Computed properties of MgSnH6 (R-3)

MgSnH6 was derived from MgSnF6 (R-3) by replacing F by H.

We optimised the atoms and lattice with plane-wave HSE06 in VASP, keeping the symmetry. We then ran RPA@r2SCAN (VASP) on the result. For comparison we relaxed it with r2SCAN (VASP) and the machine-learned potential SevenNet-0.

Computing times, on virtual CPUs of a shared Intel Xeon server
Method | k-points | One run
HSE06 (VASP) | 3×3×3 | not given
r2SCAN (VASP) | 6×6×6 | not given
GLLB-SC (GPAW) | 6×6×6 | 41 s on 2 CPUs
TASK (GPAW) | 6×6×6 | 2 min on 2 CPUs
DD-PBE0 (VASP) | 3×3×3 | not given
RPA@r2SCAN (VASP) | n/a | not given
SevenNet-0 | n/a | under 1 s on 1 CPU
One run is the wall time to compute the 8-atom cell from scratch, at fixed geometry with those k-points, plus any analysis of its bands, orbitals and charges, which differs between methods. One run of DD-PBE0 (VASP) leaves out the run for its permittivity. Semilocal runs correct the energies, forces and stresses of HSE06 (VASP) for a coarse k-mesh, and a single run's time leaves them out. The RPA's time for a cell covers about twenty starts of its program, on the primitive cell and several k-meshes, which count as one run.

The RPA's numerical error is about 5 meV per atom in a crystal with a clear gap and 15 in one without, or at times three times that, so it doesn't resolve smaller differences. The HSE06 k-mesh is coarse, which can put its gap about 0.1 eV off.

Trigonal, R-3 (No. 148, hexagonal axes), with a = 4.821 Å, c = 13.025 Å
H 18f (0.0329, 0.3426, 0.0855)
Mg 3a (0, 0, 0)
Sn 3b (0, 0, 1/2)

Mg has 6 H at 1.93 Å; Sn has 6 H at 1.84 Å.

Property | HSE06 | r2SCAN | RPA@r2SCAN | SevenNet-0
Band gap (eV) | 1.85 | 1.42 | n/a | n/a
Formation energy (eV/atom) | 0.202 | 0.165 | 0.195 | 0.107
Volume per atom (Å³) | 10.92 | 10.79 | n/a | 11.86
Bulk modulus (GPa) | 18 | 23 | n/a | 17
Harmonic-mean electron mass (m_e) | n/a | 0.290 | n/a | n/a
Harmonic-mean hole mass (m_e) | n/a | 1.72 | n/a | n/a
Shear modulus (GPa) | 24 | 26 | n/a | 18

In HSE06 the gap is indirect; the conduction edge is mainly Sn s and Mg s. GLLB-SC in the program GPAW disagrees on the band gap, giving 2.91 eV. LDA in the program Quantum ESPRESSO disagrees on the band gap, giving 0.46 eV.

At 0 K, PBEsol in the program VASP finds no imaginary vibration at the zone centre. In HSE06 it is unstable against its elements.